Relaxed structures: HgZn4S4Se

Films of HgZn4S4Se were cut with (010) or (100) faces. Each has the bulk's composition, and bare surfaces. Indices refer to the conventional cell of the ordered crystal (Imm2). On the tetragonal axes of the simpler crystal in which S and Se aren't told apart, (010) is of the type {100} and (100) is of the type {100}. The in-plane lattice was held at the bulk's, and all atoms relaxed.

The (010) surface of HgZn4S4Se (Imm2), 7.8 Å film, relaxed in r2SCAN (VASP):
40
Lattice="3.9098 0 0 0 27.9694 0 0 0 18.8327" pbc="T T F"
S 0 18.342 6.189
S 0 1.019 6.321
S 0 12.371 6.328
Se 0 6.991 6.36
S 0 23.945 6.409
Zn 1.955 11.39 6.936
Hg 1.955 16.974 6.873
Zn 1.955 22.899 6.911
Zn 1.955 0.073 7.038
Zn 1.955 5.905 7.157
Zn 0 19.55 8.128
Hg 0 2.626 8.222
Zn 0 13.734 8.189
Zn 0 8.398 8.34
S 1.955 15.02 8.376
Se 1.955 21.011 8.385
Zn 0 25.106 8.402
S 1.955 9.716 8.494
S 1.955 26.412 8.616
S 1.955 4.227 8.69
S 0 18.212 10.143
S 0 12.428 10.217
S 0 23.701 10.339
Se 0 7.026 10.447
Zn 1.955 11.121 10.431
S 0 1.035 10.457
Zn 1.955 22.383 10.493
Hg 1.955 16.611 10.611
Zn 1.955 27.719 10.643
Zn 1.955 5.565 10.705
Zn 0 19.889 11.676
Zn 0 14.057 11.794
Zn 0 8.914 11.922
Zn 0 25.375 11.897
Hg 0 2.989 11.96
S 1.955 9.96 12.423
S 1.955 15.004 12.512
Se 1.955 20.976 12.472
S 1.955 26.355 12.505
S 1.955 4.357 12.643

The (010) surface of HgZn4S4Se (Imm2), 7.8 Å film, relaxed in PBEsol (VASP):
40
Lattice="3.8882 0 0 0 27.7773 0 0 0 18.8327" pbc="T T F"
S 0 18.204 6.21
S 0 1.03 6.322
Se 0 6.961 6.339
S 0 12.308 6.338
S 0 23.771 6.418
Hg 1.944 16.86 6.914
Zn 1.944 22.727 6.939
Zn 1.944 11.329 6.967
Zn 1.944 0.089 7.054
Zn 1.944 5.875 7.153
Zn 0 19.396 8.15
Hg 0 2.606 8.237
Zn 0 13.641 8.209
Zn 0 8.331 8.332
S 1.944 14.922 8.408
Se 1.944 20.85 8.415
Zn 0 24.919 8.409
S 1.944 9.642 8.498
S 1.944 26.227 8.617
S 1.944 4.196 8.674
S 0 12.338 10.216
S 0 18.085 10.159
S 0 23.531 10.335
S 0 1.034 10.425
Se 0 6.961 10.418
Zn 1.944 11.031 10.423
Zn 1.944 22.22 10.501
Hg 1.944 16.495 10.596
Zn 1.944 27.529 10.624
Zn 1.944 5.508 10.683
Zn 0 19.764 11.68
Zn 0 13.978 11.779
Hg 0 2.972 11.919
Zn 0 8.838 11.894
Zn 0 25.217 11.866
S 1.944 9.882 12.415
S 1.944 14.919 12.511
Se 1.944 20.849 12.494
S 1.944 26.196 12.495
S 1.944 4.316 12.623

The (100) surface of HgZn4S4Se (Imm2), 7.8 Å film, relaxed in r2SCAN (VASP):
40
Lattice="27.9694 0 0 0 3.9076 0 0 0 18.8324" pbc="T T F"
S 4.439 0 6.164
S 15.133 0 6.306
Se 21.144 0 6.277
S 9.926 0 6.361
S 26.524 0 6.473
Zn 5.413 1.954 6.838
Zn 10.934 1.954 6.939
Hg 16.499 1.954 6.999
Zn 22.248 1.954 7.042
Zn 27.528 1.954 7.057
Hg 2.885 0 8.115
Zn 8.625 0 8.261
Zn 13.934 0 8.254
Zn 19.744 0 8.26
Zn 25.249 0 8.398
Se 7.161 1.954 8.459
S 12.623 1.954 8.472
S 18.46 1.954 8.493
S 1.279 1.954 8.559
S 23.933 1.954 8.572
S 4.475 0 10.34
S 9.948 0 10.26
S 15.263 0 10.274
Se 21.146 0 10.374
S 26.608 0 10.361
Zn 11.264 1.954 10.435
Zn 5.759 1.954 10.573
Zn 22.609 1.954 10.571
Zn 27.919 1.954 10.578
Hg 16.87 1.954 10.717
Hg 2.514 0 11.833
Zn 8.263 0 11.79
Zn 13.543 0 11.776
Zn 24.919 0 11.894
Zn 19.398 0 11.995
S 12.539 1.954 12.359
S 1.148 1.954 12.526
S 23.91 1.954 12.471
Se 7.159 1.954 12.555
S 18.423 1.954 12.669

The (100) surface of HgZn4S4Se (Imm2), 7.8 Å film, relaxed in PBEsol (VASP):
40
Lattice="27.7773 0 0 0 3.8885 0 0 0 18.8324" pbc="T T F"
S 4.385 0 6.188
S 15.018 0 6.314
Se 20.994 0 6.251
S 9.838 0 6.387
S 26.354 0 6.472
Zn 5.354 1.944 6.87
Zn 10.842 1.944 6.986
Hg 16.368 1.944 7.003
Zn 22.09 1.944 7.045
Zn 27.354 1.944 7.077
Hg 2.895 0 8.178
Zn 19.617 0 8.236
Zn 8.564 0 8.295
Zn 13.854 0 8.278
Zn 25.09 0 8.393
Se 7.101 1.944 8.492
S 12.546 1.944 8.49
S 18.332 1.944 8.47
S 1.293 1.944 8.569
S 23.775 1.944 8.561
S 9.887 0 10.271
S 15.182 0 10.263
Se 20.99 0 10.34
S 26.434 0 10.343
S 4.443 0 10.363
Zn 11.201 1.944 10.44
Zn 22.453 1.944 10.538
Zn 5.728 1.944 10.596
Zn 27.742 1.944 10.554
Hg 16.784 1.944 10.655
Hg 2.479 0 11.829
Zn 8.201 0 11.787
Zn 13.465 0 11.755
Zn 24.73 0 11.846
Zn 19.243 0 11.962
S 12.466 1.944 12.36
S 23.727 1.944 12.445
S 1.129 1.944 12.519
Se 7.105 1.944 12.581
S 18.273 1.944 12.645
